Tetragonal BaGaAl from first principles

The starting structure is a calculated one from the Alexandria database (agm003202900).

Method
We optimised the atoms and lattice with plane-wave r2SCAN in our DFT code, keeping the symmetry. For comparison we relaxed it with PBEsol (our DFT code) and the machine-learned potential MACE-MPA-0.

Computing times, on virtual CPUs of a shared AMD EPYC server
Method | k-points | One run
r2SCAN (our DFT code) | 6×6×3 | 24 s on 1 CPU
r2SCAN (VASP) | 6×6×3 | not given
PBEsol (our DFT code) | 6×6×3 | 16 s on 1 CPU
rSCAN (VASP) | 6×6×3 | not given
SCAN+rVV10 (VASP) | 6×6×3 | not given
N12-SX (VASP) | 4×4×2 | not given
HSE06 (VASP) | 4×4×2 | not given
MACE-MPA-0 | n/a | under 1 s on 1 CPU
One run is the wall time to compute the 6-atom cell from scratch, at fixed geometry with those k-points, plus any analysis of its bands, orbitals and charges, which differs between methods. Semilocal runs correct the energies, forces and stresses of N12-SX (VASP) and HSE06 (VASP) for a coarse k-mesh, and a single run's time leaves them out.

Structure
The crystal is tetragonal (P4/nmm). Its primitive cell in JSON:
{"lattice_angstrom": [[4.4788, 0.0, 0.0], [0.0, 4.4788, 0.0], [0.0, 0.0, 8.3563]], "species": ["Al", "Al", "Ga", "Ga", "Ba", "Ba"], "fractional": [[0.0, 0.0, 0.0], [0.5, 0.5, 0.0], [0.5, 0.0, 0.8136], [0.0, 0.5, 0.1864], [0.5, 0.0, 0.32], [0.0, 0.5, 0.68]]}

Properties
Formation energy (eV/atom): r2SCAN gives −0.466, PBEsol gives −0.427, MACE-MPA-0 gives −0.384
Volume per atom (Å³): r2SCAN gives 27.94, PBEsol gives 26.74, MACE-MPA-0 gives 28.60
Bulk modulus (GPa): PBEsol gives 29, MACE-MPA-0 gives 25
Shear modulus (GPa): PBEsol gives 23, MACE-MPA-0 gives 19
Debye temperature from elasticity (K): PBEsol gives 237, MACE-MPA-0 gives 218
Highest TO phonon at Γ (cm⁻¹): PBEsol gives 266, MACE-MPA-0 gives 227

It has no band gap in r2SCAN. It has none in N12-SX or HSE06 either. The hybrid HSE06 in our DFT code has no result, as its electronic state failed the program's own checks.

Stability
At 0 K, PBEsol finds no imaginary vibration at the zone centre.